Sn2HfGeP4 (Cm)

This crystal was derived from Sn2HfGeN4 (Cm; itself made from SnGeN2 by substitution) by replacing N by P.

Method
The geometry is from PBEsol (GPAW, 850 eV cutoff) under symmetry constraints. Single-point runs followed with the hybrid HSE06@PBE (GPAW) and LDA+SOC (VASP).

Computing times, on virtual CPUs of a shared server
Method | k-points | One run
PBEsol (GPAW) | 7×7×7 | 3.8 min on 8 CPUs
LDA+SOC (VASP) | 7×7×7 | not given
r2SCAN (VASP) | 7×7×7 | not given
HSE06@PBE (GPAW) | 3×3×3 | 2.9 min on 4 CPUs
One run is the wall time to compute the 8-atom cell from scratch, at fixed geometry with those k-points, plus any analysis of its bands, orbitals and charges, which differs between methods.

A machine-learned potential finds that this structure, once disturbed, distorts and gains at least 28 meV per atom. The formation energy's elemental references include orthorhombic P. In PBEsol, the conduction edge lies off the points of symmetry and was only roughly located, which at times puts the electron mass 10% or more off. In PBEsol, the valence edge lies off the points of symmetry and was only roughly located, which at times puts the hole mass 10% or more off.

Structure
The crystal is monoclinic, Cm (No. 8), with a = 10.929 Å, b = 6.956 Å, c = 6.388 Å, β = 123.3°. Its sites are P 2a (0.6305, 0, 0.245), 2a (0.3677, 0, 0.520), 4b (0.2447, 0.233, 0.927); Ge 2a (0.3897, 0, 0.898); Sn 2a (0.1208, 0, 0.091), 2a (0.8857, 0, 0.274); Hf 2a (0.6161, 0, 0.618). Hf has 4 P at 2.43 to 2.50 Å; Sn has 3 P at 2.58 to 2.69 Å; Ge has 4 P at 2.29 to 2.35 Å.

Properties
Band gap (eV): PBEsol gives 0.35, HSE06@PBE gives 1.03, LDA+SOC gives 0.31
Formation energy (eV/atom): PBEsol gives −0.040
Volume per atom (Å³): PBEsol gives 25.37
Harmonic-mean electron mass (m_e): PBEsol gives 0.647, LDA+SOC gives 0.571
Harmonic-mean hole mass (m_e): PBEsol gives 0.60, LDA+SOC gives 0.70

In PBEsol the gap is indirect; the valence edge is mainly P p.

Stability
At 0 K, the machine-learned potential PET-OMAD-S finds it unstable, with imaginary vibration at the zone centre (down to 62i cm⁻¹).